Relaxed structures: Nb3Si2

The amount of Fe in Nb3Si2 was varied, by putting it in place of one Nb atom (4-fold site) in cells of 20 and 10 atoms. In each cell the atoms and the lattice relaxed.

Fe substituting for Nb (4-fold site) in Nb3Si2 (P4/mbm), 8.33% Fe, spin-polarized, relaxed in r2SCAN:
{"group": "I4/m", "cell": {"a": 9.433, "c": 7.025}, "sites": [["Fe", "2a", 0, 0, 0], ["Nb", "2b", 0, 0, 0.5], ["Nb", "4c", 0, 0.5, 0], ["Nb", "16i", 0.0786, 0.2509, 0.2513], ["Si", "8h", 0.1205, 0.7561, 0], ["Si", "8h", 0.1242, 0.7504, 0.5]]}

Fe substituting for Nb (4-fold site) in Nb3Si2 (P4/mbm), 8.33% Fe, spin-polarized, relaxed in PBEsol:
{"group": "I4/m", "cell": {"a": 9.354, "c": 6.996}, "sites": [["Fe", "2a", 0, 0, 0], ["Nb", "2b", 0, 0, 0.5], ["Nb", "4c", 0, 0.5, 0], ["Nb", "16i", 0.0792, 0.7479, 0.2543], ["Si", "8h", 0.1171, 0.2382, 0], ["Si", "8h", 0.125, 0.2503, 0.5]]}

Fe substituting for Nb (4-fold site) in Nb3Si2 (P4/mbm), 8.33% Fe, spin-polarized, relaxed in r2SCAN+rVV10:
{"group": "I4/m", "cell": {"a": 9.418, "c": 7.008}, "sites": [["Fe", "2a", 0, 0, 0], ["Nb", "2b", 0, 0, 0.5], ["Nb", "4c", 0, 0.5, 0], ["Nb", "16i", 0.0786, 0.2509, 0.2514], ["Si", "8h", 0.1204, 0.7562, 0], ["Si", "8h", 0.1242, 0.7504, 0.5]]}

Fe substituting for Nb (4-fold site) in Nb3Si2 (P4/mbm), 8.33% Fe, spin-polarized, relaxed in HSE06:
{"group": "I4/m", "cell": {"a": 9.413, "c": 6.996}, "sites": [["Fe", "2a", 0, 0, 0], ["Nb", "2b", 0, 0, 0.5], ["Nb", "4c", 0, 0.5, 0], ["Nb", "16i", 0.0784, 0.2507, 0.2507], ["Si", "8h", 0.1211, 0.754, 0], ["Si", "8h", 0.1233, 0.7505, 0.5]]}

Fe substituting for Nb (4-fold site) in Nb3Si2 (P4/mbm), 16.7% Fe, spin-polarized, relaxed in r2SCAN:
{"group": "P4/m", "cell": {"a": 6.595, "c": 3.533}, "sites": [["Fe", "1a", 0, 0, 0], ["Nb", "1c", 0.5, 0.5, 0], ["Nb", "4k", 0.1722, 0.6691, 0.5], ["Si", "4j", 0.1216, 0.364, 0]]}

Fe substituting for Nb (4-fold site) in Nb3Si2 (P4/mbm), 16.7% Fe, spin-polarized, relaxed in PBEsol:
{"group": "P4/m", "cell": {"a": 6.484, "c": 3.551}, "sites": [["Fe", "1a", 0, 0, 0], ["Nb", "1c", 0.5, 0.5, 0], ["Nb", "4k", 0.1724, 0.6694, 0.5], ["Si", "4j", 0.1192, 0.3577, 0]]}

Fe substituting for Nb (4-fold site) in Nb3Si2 (P4/mbm), 16.7% Fe, spin-polarized, relaxed in r2SCAN+rVV10:
{"group": "P4/m", "cell": {"a": 6.582, "c": 3.526}, "sites": [["Fe", "1a", 0, 0, 0], ["Nb", "1c", 0.5, 0.5, 0], ["Nb", "4k", 0.1722, 0.6693, 0.5], ["Si", "4j", 0.1216, 0.364, 0]]}

Fe substituting for Nb (4-fold site) in Nb3Si2 (P4/mbm), 16.7% Fe, spin-polarized, relaxed in HSE06:
{"group": "P4/m", "cell": {"a": 6.613, "c": 3.499}, "sites": [["Fe", "1a", 0, 0, 0], ["Nb", "1c", 0.5, 0.5, 0], ["Nb", "4k", 0.1734, 0.668, 0.5], ["Si", "4j", 0.1225, 0.3656, 0]]}
